Relaxed structures: Pt7Cu2

In Pt7Cu2, one Cu atom in 6 was replaced by Li, Mn or Ag. All runs used one cell of 27 atoms, in which the atoms and the lattice relaxed.

Li substituting for Cu in Pt7Cu2 (P-31m), 1 in 6, relaxed in r2SCAN:
{"group": "R32", "cell": {"a": 8.197, "c": 20.27}, "sites": [["Cu", "6c", 0, 0, 0.3332], ["Cu", "9d", 0, 0.3348, 0], ["Li", "3a", 0, 0, 0], ["Pt", "9d", 0, 0.6668, 0], ["Pt", "18f", 0.1097, 0.221, 0.8929], ["Pt", "18f", 0.1102, 0.2216, 0.2251], ["Pt", "18f", 0.1105, 0.2224, 0.559]]}

Li substituting for Cu in Pt7Cu2 (P-31m), 1 in 6, relaxed in PBEsol:
{"group": "R32", "cell": {"a": 8.157, "c": 20.127}, "sites": [["Cu", "6c", 0, 0, 0.1669], ["Cu", "9e", 0, 0.3344, 0.5], ["Li", "3b", 0, 0, 0.5], ["Pt", "9e", 0, 0.6666, 0.5], ["Pt", "18f", 0.1099, 0.2211, 0.3925], ["Pt", "18f", 0.1103, 0.2217, 0.7248], ["Pt", "18f", 0.1106, 0.2224, 0.0587]]}

Mn substituting for Cu in Pt7Cu2 (P-31m), 1 in 6, spin-polarized, relaxed in r2SCAN:
{"group": "R32", "cell": {"a": 8.218, "c": 20.303}, "sites": [["Cu", "6c", 0, 0, 0.1668], ["Cu", "9e", 0, 0.3368, 0.5], ["Mn", "3b", 0, 0, 0.5], ["Pt", "9e", 0, 0.6668, 0.5], ["Pt", "18f", 0.1096, 0.2221, 0.392], ["Pt", "18f", 0.11, 0.2214, 0.0588], ["Pt", "18f", 0.1104, 0.2216, 0.7254]]}

Mn substituting for Cu in Pt7Cu2 (P-31m), 1 in 6, spin-polarized, relaxed in PBEsol:
{"group": "R32", "cell": {"a": 8.175, "c": 20.127}, "sites": [["Cu", "6c", 0, 0, 0.1667], ["Cu", "9e", 0, 0.3363, 0.5], ["Mn", "3b", 0, 0, 0.5], ["Pt", "9e", 0, 0.668, 0.5], ["Pt", "18f", 0.1092, 0.2216, 0.3919], ["Pt", "18f", 0.1101, 0.2213, 0.0584], ["Pt", "18f", 0.1105, 0.2217, 0.7251]]}

Ag substituting for Cu in Pt7Cu2 (P-31m), 1 in 6, relaxed in r2SCAN:
{"group": "R32", "cell": {"a": 8.224, "c": 20.395}, "sites": [["Ag", "3b", 0, 0, 0.5], ["Cu", "6c", 0, 0, 0.1666], ["Cu", "9e", 0, 0.3342, 0.5], ["Pt", "9e", 0, 0.6602, 0.5], ["Pt", "18f", 0.1088, 0.5549, 0.0569], ["Pt", "18f", 0.1095, 0.222, 0.7255], ["Pt", "18f", 0.1101, 0.2217, 0.0589]]}

Ag substituting for Cu in Pt7Cu2 (P-31m), 1 in 6, relaxed in PBEsol:
{"group": "R32", "cell": {"a": 8.184, "c": 20.239}, "sites": [["Ag", "3b", 0, 0, 0.5], ["Cu", "6c", 0, 0, 0.1666], ["Cu", "9e", 0, 0.3342, 0.5], ["Pt", "9e", 0, 0.6605, 0.5], ["Pt", "18f", 0.1089, 0.555, 0.0568], ["Pt", "18f", 0.1096, 0.222, 0.7252], ["Pt", "18f", 0.1101, 0.2217, 0.0585]]}
